Computed properties of Yb3AlC (Pm-3m)

Yb3AlC was built from Yb3InC (Pm-3m) by replacing In by Al.

How was it computed?
We optimised the atoms and lattice with plane-wave r2SCAN in VASP, keeping the symmetry. For comparison we relaxed it with PBEsol (VASP).

Computing times, on virtual CPUs of a shared Intel Xeon server
Method | k-points | One run
r2SCAN (VASP) | 7×7×7 | 56 s on 1 CPU
PBEsol (VASP) | 7×7×7 | 26 s on 1 CPU
One run is the wall time to compute the 5-atom cell from scratch, at fixed geometry with those k-points, plus any analysis of its bands, orbitals and charges, which differs between methods.

The formation energy's elemental references include diamond-cubic C. Optical values are for the mean permittivity over polarisations, from direct transitions, broadened by 0.1 eV or more, and lack excitons, local fields and phonons. They have a k-mesh of their own (18×18×18), which can leave them a few per cent off. Free electrons have Gaussian fillings of 0.2 eV here, and an assumed damping of 0.1 eV. In tests on known metals, the reflectance of orange or red light was typically 5 points off, but up to 30 in coloured ones such as copper and gold. r2SCAN: The 4f electrons are frozen in the core as in Yb2+, so there are no 4f levels or moments. PBEsol: The 4f electrons are frozen in the core as in Yb2+, so there are no 4f levels or moments. r2SCAN (VASP): With the Yb_2 pseudopotential, volumes can be far from those in all-electron runs with the same functional: YbO's is 5% smaller and YbF2's over 10% smaller, while YbS's is 4% larger. PBEsol (VASP): With the Yb_2 pseudopotential, volumes can be far from those in all-electron runs with the same functional: YbO's is 5% smaller and YbF2's over 10% smaller, while YbS's is 4% larger.

Where are the atoms?
The crystal is cubic (Pm-3m). Its primitive cell in JSON:
{"lattice_angstrom": [[2.863, 4.0489, 0.0], [2.863, -2.0245, 3.5065], [2.863, -2.0245, -3.5065]], "species": ["C", "Al", "Yb", "Yb", "Yb"], "fractional": [[0.5, 0.5, 0.5], [0.0, 0.0, 0.0], [0.0, 0.5, 0.5], [0.5, 0.0, 0.5], [0.5, 0.5, 0.0]]}

What does the calculation predict?
Property | Method and value
Formation energy (eV/atom) | r2SCAN gives 0.013, PBEsol gives 0.131
Volume per atom (Å³) | r2SCAN gives 24.39, PBEsol gives 23.70
Reflectance at 589 nm (%) | r2SCAN gives 59.5, PBEsol gives 44.5
Refractive index at 589 nm | r2SCAN gives 1.04, PBEsol gives 1.50

It has no band gap in r2SCAN, and the states at the Fermi level are mainly Yb p, Yb d and C p. In ABINIT, PBEsol gives a volume per atom of 22.36 Å³ (while in VASP it gives 23.70 Å³). All-electron PBEsol in the program Elk disagrees on the refractive index at 589 nm, giving 3.51. The hybrid HSE06 in the program VASP has no result, as it failed a test of convergence. The hybrid sX-LDA in the program VASP has no result, as it failed a test of convergence.

What is known of its stability?
At 0 K, PBEsol finds no imaginary vibration at the zone centre, though the machine-learned potential SevenNet-0 finds a vibration that is very soft or unstable.